Crystal record: Pd5Si (P-62m)

Pd5Si was built from Ni5Si (P-62m) by replacing Ni by Pd.

How was it computed?
We optimised the atoms and lattice with plane-wave PBEsol in VASP, keeping the symmetry. We then ran r2SCAN (GPAW) and MVS (VASP) on the result. For comparison we relaxed it with the machine-learned potential PET-OMat-S.

Computing times, on virtual CPUs of a shared AMD EPYC server
Method | k-points | One run
PBEsol (VASP) | 10×10×9 | not given
r2SCAN (GPAW) | 10×10×9 | 4.9 min on 8 CPUs
MVS (VASP) | 10×10×9 | not given
RPA@PBEsol (VASP) | n/a | not given
PET-OMat-S | n/a | under 1 s on 1 CPU
PBEsol+DMFT (w2dynamics) | 12×14×14 | not given
One run is the wall time to compute the 6-atom cell from scratch, at fixed geometry with those k-points, plus any analysis of its bands, orbitals and charges, which differs between methods. The RPA's time for a cell covers about twenty starts of its program, on the primitive cell and several k-meshes, which count as one run. DMFT's k-points and times are for primitive cells, which can have fewer atoms, and one run covers its bands and all the iterations of its loop.

A machine-learned potential finds that this structure, once disturbed, distorts and gains at least 76 meV per atom. MVS is the meta-GGA “made very simple”, a forerunner of SCAN. The density of states is a broadened average over interpolated bands, and can be 20% or more from the value at the Fermi level itself.

Where are the atoms?
data_Pd5Si
_symmetry_space_group_name_H-M 'P-62m'
_symmetry_Int_Tables_number 189
_cell_length_a 4.695
_cell_length_b 4.695
_cell_length_c 4.428
_cell_angle_alpha 90
_cell_angle_beta 90
_cell_angle_gamma 120
loop_
_atom_site_label
_atom_site_fract_x
_atom_site_fract_y
_atom_site_fract_z
Si1 0 0 0
Pd1 0.3333 0.6667 0
Pd2 0 0.327 0.5

What is known of its stability?
At 0 K, PET-OMat-S finds it unstable against strain. The RPA's numerical error is about 5 meV per atom in a crystal with a clear gap and 15 in one without (40 in a magnetic metal), or at times three times that, so it doesn't resolve smaller differences. In RPA@PBEsol (VASP), at the PBEsol geometry and so with some strain energy, this crystal's formation energy from the elements is −0.266 eV/atom.

What does the calculation predict?
Method | Formation energy (eV/atom) | Volume per atom (Å³) | Density of states at E_F (states/eV per atom)
PBEsol | −0.309 | 14.09 | 0.72
PET-OMat-S | −0.279 | 14.78 | n/a
r2SCAN | n/a | n/a | 0.63
MVS | n/a | n/a | 0.63

It has no band gap in PBEsol, and the states at the Fermi level are mainly Pd d. Dynamical mean-field theory (PBEsol+DMFT in w2dynamics; U = 5.1 eV and J = 0.7 eV on Pd d) describes the paramagnet at 600 K. Such results depend on U and J. The paramagnet is a Fermi liquid. It has a mass enhancement of 1.1 and no large unscreened d moment.